Relaxed structures: BaPd5Au7

One point defect at a time was put into BaPd5Au7: Au vacancy (next to 7 Au, 1 Ba and 6 Pd); Au vacancy (next to 8 Au, 1 Ba and 5 Pd). The perfect cell has 26 atoms. Its lattice was held, and the atoms relaxed.

BaPd5Au7 (C2), relaxed in r2SCAN:
{"group": "C2", "cell": {"a": 10.847, "b": 9.339, "c": 5.508, "beta": 120.52}, "sites": [["Au", "2a", 0, 0.3407, 0], ["Au", "2a", 0, 0.6515, 0], ["Au", "2b", 0, 0.7736, 0.5], ["Au", "4c", 0.1515, 0.4967, 0.651], ["Au", "4c", 0.2233, 0.9991, 0.7235], ["Ba", "2a", 0, 0.9994, 0], ["Pd", "2b", 0, 0.2329, 0.5], ["Pd", "4c", 0.2496, 0.248, 0.9994], ["Pd", "4c", 0.2497, 0.248, 0.4999]]}

BaPd5Au7 (C2), relaxed in PBEsol:
{"group": "C2", "cell": {"a": 10.734, "b": 9.261, "c": 5.421, "beta": 120.33}, "sites": [["Au", "2a", 0, 0.3427, 0], ["Au", "2a", 0, 0.651, 0], ["Au", "2b", 0, 0.7736, 0.5], ["Au", "4c", 0.1511, 0.4969, 0.6505], ["Au", "4c", 0.2226, 0.999, 0.7227], ["Ba", "2a", 0, 0.9999, 0], ["Pd", "2b", 0, 0.2307, 0.5], ["Pd", "4c", 0.2492, 0.2481, 0.999], ["Pd", "4c", 0.2492, 0.2481, 0.4995]]}

A neutral Au vacancy (next to 7 Au, 1 Ba and 6 Pd) in BaPd5Au7 (C2), 26-atom cell, relaxed in r2SCAN:
25
Lattice="-2.7539 4.6723 4.6695 2.7539 -4.6723 4.6695 8.2617 4.6723 4.6695" pbc="T T T"
Ba 0 0 0.211
Au 2.734 -1.421 4.618
Au 2.726 1.406 4.625
Au -0.004 2.471 4.617
Au 5.51 2.599 4.659
Au 0 0 6.09
Au 5.508 0 6.072
Pd 0.026 4.679 6.835
Pd 5.482 4.666 6.835
Pd 4.137 -2.331 6.975
Pd -1.367 2.346 6.963
Pd 1.372 2.339 6.977
Pd 4.126 2.329 6.986
Pd 6.879 2.331 6.975
Au 2.734 -0.011 7.235
Au 8.281 0.011 7.235
Au 2.754 4.672 7.872
Ba 5.508 0 9.338
Au 2.752 2.073 9.328
Au 8.265 2.201 9.286
Au 5.535 3.266 9.295
Au 5.528 6.094 9.287
Pd 6.89 2.333 11.647
Pd 9.629 2.326 11.633
Pd 4.136 2.343 11.655

A neutral Au vacancy (next to 7 Au, 1 Ba and 6 Pd) in BaPd5Au7 (C2), 26-atom cell, relaxed in PBEsol:
25
Lattice="-2.7104 4.6321 4.6305 2.7104 -4.6321 4.6305 8.1314 4.6321 4.6305" pbc="T T T"
Ba 0 0 0.178
Au 2.702 -1.407 4.586
Au 2.696 1.389 4.594
Au -0.005 2.485 4.584
Au 5.424 2.581 4.622
Ba 2.71 4.632 4.638
Au 0 0 5.996
Au 5.421 0 6.024
Pd 0.027 4.634 6.764
Pd 5.394 4.63 6.764
Pd 4.069 -2.327 6.924
Pd -1.348 2.333 6.908
Pd 1.35 2.316 6.918
Pd 4.064 2.313 6.932
Pd 6.773 2.327 6.924
Au 2.695 -0.014 7.176
Au 8.147 0.014 7.176
Au 2.71 4.632 7.822
Au 8.136 2.147 9.215
Au 5.435 3.243 9.225
Au 5.429 6.039 9.217
Au 2.707 2.051 9.252
Pd 6.781 2.316 11.549
Pd 9.48 2.299 11.539
Pd 4.068 2.319 11.563

A neutral Au vacancy (next to 8 Au, 1 Ba and 5 Pd) in BaPd5Au7 (C2), 26-atom cell, relaxed in r2SCAN:
25
Lattice="-2.7539 4.6723 4.6695 2.7539 -4.6723 4.6695 8.2617 4.6723 4.6695" pbc="T T T"
Pd 1.405 2.296 2.375
Au 0.048 -0.005 3.191
Au 2.85 1.189 4.623
Ba 2.759 -4.471 4.663
Au -0.026 2.608 4.664
Au 5.513 2.614 4.666
Ba 2.741 4.621 4.664
Au 0.037 -0.007 6.088
Au 5.472 -0.002 6.088
Pd 0.012 4.627 6.812
Pd 1.393 2.306 6.945
Pd 5.483 4.684 6.861
Pd -1.378 2.342 6.983
Pd 4.129 2.324 6.993
Pd 6.883 2.372 6.998
Pd 6.873 6.989 7.007
Au 2.76 -0.056 7.166
Au 8.246 0.017 7.211
Au 2.706 4.661 7.858
Au 8.265 2.109 9.335
Au 2.729 2.155 9.334
Au 5.5 3.284 9.313
Au 5.463 6.146 9.317
Pd 4.134 2.32 11.653
Pd 6.88 2.356 11.652

A neutral Au vacancy (next to 8 Au, 1 Ba and 5 Pd) in BaPd5Au7 (C2), 26-atom cell, relaxed in PBEsol:
25
Lattice="-2.7104 4.6321 4.6305 2.7104 -4.6321 4.6305 8.1314 4.6321 4.6305" pbc="T T T"
Pd 1.377 2.282 2.341
Au 0.036 0 3.179
Ba 2.715 -4.453 4.628
Au 2.771 1.183 4.588
Au -0.016 2.586 4.623
Au 5.424 2.59 4.625
Ba 2.703 4.583 4.629
Au 0.025 -0.003 6.032
Au 5.397 -0.002 6.031
Pd 0.01 4.598 6.729
Pd 5.405 4.643 6.782
Pd -1.353 2.331 6.929
Pd 1.366 2.299 6.898
Pd 4.063 2.31 6.929
Pd 6.775 2.35 6.937
Pd 1.355 6.931 6.931
Pd 6.768 6.934 6.942
Au 2.716 -0.043 7.127
Au 8.121 0.015 7.159
Au 2.673 4.624 7.808
Au 5.413 3.256 9.236
Au 5.391 6.077 9.24
Au 2.694 2.117 9.253
Au 8.133 2.082 9.255
Pd 6.773 2.328 11.556
